Relaxed structures: Ag3AsS4

In Ag3AsS4, a fraction x of the Ag atoms was replaced by Na. Every composition used one cell of 16 atoms with 6 of these sites, and the atoms and the lattice relaxed.

NaAg5As2S8 (Pm), relaxed in PBEsol (VASP):
{"group": "Pm", "cell": {"a": 6.548, "b": 8.012, "c": 6.827, "beta": 90.6}, "sites": [["Ag", "1b", 0.5044, 0.5, 0.8453], ["Ag", "2c", 0.0425, 0.2721, 0.6973], ["Ag", "2c", 0.538, 0.2518, 0.3213], ["As", "1a", 0.5351, 0, 0.8126], ["As", "1b", 0.0197, 0.5, 0.1902], ["Na", "1a", 0.022, 0, 0.1345], ["S", "1a", 0.4446, 0, 0.1214], ["S", "1a", 0.8646, 0, 0.762], ["S", "1b", 0.3589, 0.5, 0.1833], ["S", "1b", 0.8899, 0.5, 0.8877], ["S", "2c", 0.4139, 0.2307, 0.6664], ["S", "2c", 0.9151, 0.2781, 0.3465]]}

Na2AgAsS4 (Pmn21), relaxed in r2SCAN (VASP):
{"group": "Pmn2_1", "cell": {"a": 7.866, "b": 7.444, "c": 6.787}, "sites": [["Ag", "2a", 0, 0.8335, 0.0041], ["As", "2a", 0, 0.1822, 0.5288], ["Na", "4b", 0.2389, 0.702, 0.5422], ["S", "2a", 0, 0.1456, 0.8451], ["S", "2a", 0, 0.9255, 0.3794], ["S", "4b", 0.2246, 0.3388, 0.4436]]}

Na5AgAs2S8 (Pm), relaxed in PBEsol (VASP):
{"group": "Pm", "cell": {"a": 6.813, "b": 7.991, "c": 7.453, "beta": 91.57}, "sites": [["Ag", "1a", 0.0052, 0, 0.1667], ["As", "1a", 0.4827, 0, 0.8098], ["As", "1b", 0.9599, 0.5, 0.1869], ["Na", "1b", 0.4762, 0.5, 0.8559], ["Na", "2c", 0.4625, 0.2202, 0.2917], ["Na", "2c", 0.9594, 0.2451, 0.6918], ["S", "1a", 0.1689, 0, 0.8649], ["S", "1a", 0.6443, 0, 0.0679], ["S", "1b", 0.0724, 0.5, 0.9185], ["S", "1b", 0.6432, 0.5, 0.1903], ["S", "2c", 0.0658, 0.274, 0.3321], ["S", "2c", 0.5568, 0.2203, 0.6539]]}
